Relaxed structures: SnGeSi

Films of SnGeSi with (100) faces were cut to different thicknesses. Hydrogen caps every broken bond. Indices refer to the conventional cell of the ordered crystal (C2/m). The in-plane lattice was held at the bulk's, and all atoms relaxed.

SnGeSi (C2/m), relaxed in PBEsol (VASP):
{"group": "C2/m", "cell": {"a": 13.694, "b": 4.17, "c": 5.884, "beta": 115.2}, "sites": [["Ge", "4i", 0.2419, 0.5, 0.1076], ["Si", "4i", 0.0822, 0.5, 0.1809], ["Sn", "4i", 0.0911, 0, 0.4474]]}

The (100) surface of SnGeSi (C2/m), 6.2 Å film, hydrogen-capped, relaxed in PBEsol (VASP):
10
Lattice="4.1697 0 0 0 5.8836 0 0 0 19.7444" pbc="T T F"
H 0 2.851 6.397
H 2.085 0.281 6.668
Sn 0 3.793 7.845
Si 2.085 5.288 7.895
Ge 2.085 0.77 9.852
Ge 0 2.146 9.892
Si 0 3.511 11.849
Sn 2.085 5.006 11.899
H 0 2.635 13.076
H 2.085 0.064 13.347

The (100) surface of SnGeSi (C2/m), 12.4 Å film, hydrogen-capped, relaxed in PBEsol (VASP):
16
Lattice="4.1697 0 0 0 5.8836 0 0 0 25.9388" pbc="T T F"
H 0 2.782 6.491
H 2.085 0.221 6.586
Sn 0 3.789 7.898
Si 2.085 5.284 7.852
Ge 2.085 0.776 9.8
Ge 0 2.143 9.961
Si 0 3.5 11.948
Sn 2.085 5.016 11.851
Si 0 2.331 13.991
Sn 2.085 0.815 14.088
Ge 0 3.688 15.978
Ge 2.085 5.055 16.139
Sn 0 2.042 18.041
Si 2.085 0.547 18.087
H 0 3.049 19.448
H 2.085 5.61 19.352

The (100) surface of SnGeSi (C2/m), 18.6 Å film, hydrogen-capped, relaxed in PBEsol (VASP):
22
Lattice="4.1697 0 0 0 5.8836 0 0 0 32.1333" pbc="T T F"
H 0 2.792 6.469
H 2.085 0.231 6.6
Sn 0 3.787 7.885
Si 2.085 5.282 7.858
Ge 2.085 0.772 9.809
Ge 0 2.141 9.947
Si 0 3.499 11.931
Sn 2.085 5.017 11.869
Si 0 2.331 13.971
Sn 2.085 0.817 14.116
Ge 0 3.694 15.952
Ge 2.085 5.052 16.181
Sn 0 2.046 18.017
Si 2.085 0.532 18.162
Si 2.085 5.247 20.202
Sn 0 3.729 20.265
Ge 2.085 0.722 22.187
Ge 0 2.09 22.324
Sn 2.085 4.959 24.249
Si 0 3.464 24.275
H 0 2.632 25.534
H 2.085 0.07 25.664
